Relaxed structures: TiAl

In TiAl, every Ti atom was replaced by Cu, Nb, Mo or Ta. Each began in the structure of TiAl, and the atoms and the lattice relaxed within its symmetry.

MoAl (R-3m), unstable to distortion according to a learned potential, relaxed in PBE (VASP):
{"group": "R-3m", "cell": {"a": 2.832, "c": 13.532}, "sites": [["Al", "3b", 0, 0, 0.5], ["Mo", "3a", 0, 0, 0]]}

MoAl (R-3m), held on the lattice of TiAl, relaxed in PBE (VASP):
{"group": "R-3m", "cell": {"a": 2.882, "c": 14.008}, "sites": [["Al", "3b", 0, 0, 0.5], ["Mo", "3a", 0, 0, 0]]}
